Relaxed structures: Sc2Hf3N4

In Sc2Hf3N4, every Hf atom was replaced by Ti or Zr. Each began in the structure of Sc2Hf3N4, and the atoms and the lattice relaxed within its symmetry.

Sc2Hf3N4 (P-3m1), relaxed in BEEF-vdW (VASP):
{"group": "P-3m1", "cell": {"a": 3.212, "c": 13.005}, "sites": [["Hf", "1a", 0, 0, 0], ["Hf", "2d", "1/3", "2/3", 0.5994], ["N", "2c", 0, 0, 0.3014], ["N", "2d", "1/3", "2/3", 0.9038], ["Sc", "2d", "1/3", "2/3", 0.2036]]}

Sc2Hf3N4 (P-3m1), relaxed in optB88-vdW (VASP):
{"group": "P-3m1", "cell": {"a": 3.205, "c": 12.965}, "sites": [["Hf", "1a", 0, 0, 0], ["Hf", "2d", "1/3", "2/3", 0.5994], ["N", "2c", 0, 0, 0.3016], ["N", "2d", "1/3", "2/3", 0.9036], ["Sc", "2d", "1/3", "2/3", 0.2034]]}

Sc2Hf3N4 (P-3m1), relaxed in r2SCAN+rVV10 (our DFT code):
{"group": "P-3m1", "cell": {"a": 3.192, "c": 12.926}, "sites": [["Hf", "1a", 0, 0, 0], ["Hf", "2d", "1/3", "2/3", 0.5991], ["N", "2c", 0, 0, 0.3008], ["N", "2d", "1/3", "2/3", 0.9035], ["Sc", "2d", "1/3", "2/3", 0.2036]]}

Sc2Hf3N4 (P-3m1), relaxed in WC (SIESTA):
{"group": "P-3m1", "cell": {"a": 3.184, "c": 12.887}, "sites": [["Hf", "1a", 0, 0, 0], ["Hf", "2d", "1/3", "2/3", 0.6], ["N", "2c", 0, 0, 0.302], ["N", "2d", "1/3", "2/3", 0.903], ["Sc", "2d", "1/3", "2/3", 0.203]]}

Sc2Ti3N4 (P-3m1), relaxed in BEEF-vdW (VASP):
{"group": "P-3m1", "cell": {"a": 3.08, "c": 12.466}, "sites": [["N", "2c", 0, 0, 0.3129], ["N", "2d", "1/3", "2/3", 0.9045], ["Sc", "2d", "1/3", "2/3", 0.2041], ["Ti", "1a", 0, 0, 0], ["Ti", "2d", "1/3", "2/3", 0.5965]]}

Sc2Ti3N4 (P-3m1), relaxed in optB88-vdW (VASP):
{"group": "P-3m1", "cell": {"a": 3.072, "c": 12.417}, "sites": [["N", "2c", 0, 0, 0.3132], ["N", "2d", "1/3", "2/3", 0.9044], ["Sc", "2d", "1/3", "2/3", 0.2041], ["Ti", "1a", 0, 0, 0], ["Ti", "2d", "1/3", "2/3", 0.5963]]}

Sc2Ti3N4 (P-3m1), relaxed in r2SCAN+rVV10 (our DFT code):
{"group": "P-3m1", "cell": {"a": 3.058, "c": 12.389}, "sites": [["N", "2c", 0, 0, 0.3124], ["N", "2d", "1/3", "2/3", 0.9047], ["Sc", "2d", "1/3", "2/3", 0.204], ["Ti", "1a", 0, 0, 0], ["Ti", "2d", "1/3", "2/3", 0.5967]]}

Sc2Zr3N4 (P-3m1), relaxed in BEEF-vdW (VASP):
{"group": "P-3m1", "cell": {"a": 3.24, "c": 13.131}, "sites": [["N", "2c", 0, 0, 0.2983], ["N", "2d", "1/3", "2/3", 0.9022], ["Sc", "2d", "1/3", "2/3", 0.2022], ["Zr", "1a", 0, 0, 0], ["Zr", "2d", "1/3", "2/3", 0.6014]]}

Sc2Zr3N4 (P-3m1), relaxed in optB88-vdW (VASP):
{"group": "P-3m1", "cell": {"a": 3.232, "c": 13.096}, "sites": [["N", "2c", 0, 0, 0.2985], ["N", "2d", "1/3", "2/3", 0.902], ["Sc", "2d", "1/3", "2/3", 0.202], ["Zr", "1a", 0, 0, 0], ["Zr", "2d", "1/3", "2/3", 0.6015]]}

Sc2Zr3N4 (P-3m1), relaxed in r2SCAN+rVV10 (our DFT code):
{"group": "P-3m1", "cell": {"a": 3.221, "c": 13.065}, "sites": [["N", "2c", 0, 0, 0.2974], ["N", "2d", "1/3", "2/3", 0.9024], ["Sc", "2d", "1/3", "2/3", 0.2021], ["Zr", "1a", 0, 0, 0], ["Zr", "2d", "1/3", "2/3", 0.6016]]}

Sc2Zr3N4 (P-3m1), relaxed in WC (SIESTA):
{"group": "P-3m1", "cell": {"a": 3.212, "c": 13.015}, "sites": [["N", "2c", 0, 0, 0.299], ["N", "2d", "1/3", "2/3", 0.9016], ["Sc", "2d", "1/3", "2/3", 0.2014], ["Zr", "1a", 0, 0, 0], ["Zr", "2d", "1/3", "2/3", 0.6026]]}

Sc2Ti3N4 (P-3m1), held on the lattice of Sc2Hf3N4, relaxed in r2SCAN (our DFT code):
{"group": "P-3m1", "cell": {"a": 3.2, "c": 12.957}, "sites": [["N", "2c", 0, 0, 0.3098], ["N", "2d", "1/3", "2/3", 0.9062], ["Sc", "2d", "1/3", "2/3", 0.2003], ["Ti", "1a", 0, 0, 0], ["Ti", "2d", "1/3", "2/3", 0.6046]]}

Sc2Ti3N4 (P-3m1), held on the lattice of Sc2Hf3N4, relaxed in PBEsol (our DFT code):
{"group": "P-3m1", "cell": {"a": 3.182, "c": 12.852}, "sites": [["N", "2c", 0, 0, 0.3101], ["N", "2d", "1/3", "2/3", 0.9066], ["Sc", "2d", "1/3", "2/3", 0.1996], ["Ti", "1a", 0, 0, 0], ["Ti", "2d", "1/3", "2/3", 0.6065]]}

Sc2Ti3N4 (P-3m1), held on the lattice of Sc2Hf3N4, relaxed in BEEF-vdW (VASP):
{"group": "P-3m1", "cell": {"a": 3.212, "c": 13.005}, "sites": [["N", "2c", 0, 0, 0.3105], ["N", "2d", "1/3", "2/3", 0.9059], ["Sc", "2d", "1/3", "2/3", 0.2003], ["Ti", "1a", 0, 0, 0], ["Ti", "2d", "1/3", "2/3", 0.6042]]}

Sc2Ti3N4 (P-3m1), held on the lattice of Sc2Hf3N4, relaxed in optB88-vdW (VASP):
{"group": "P-3m1", "cell": {"a": 3.205, "c": 12.966}, "sites": [["N", "2c", 0, 0, 0.3105], ["N", "2d", "1/3", "2/3", 0.9059], ["Sc", "2d", "1/3", "2/3", 0.2], ["Ti", "1a", 0, 0, 0], ["Ti", "2d", "1/3", "2/3", 0.6048]]}

Sc2Ti3N4 (P-3m1), held on the lattice of Sc2Hf3N4, relaxed in r2SCAN+rVV10 (our DFT code):
{"group": "P-3m1", "cell": {"a": 3.192, "c": 12.927}, "sites": [["N", "2c", 0, 0, 0.3098], ["N", "2d", "1/3", "2/3", 0.9061], ["Sc", "2d", "1/3", "2/3", 0.2005], ["Ti", "1a", 0, 0, 0], ["Ti", "2d", "1/3", "2/3", 0.6041]]}
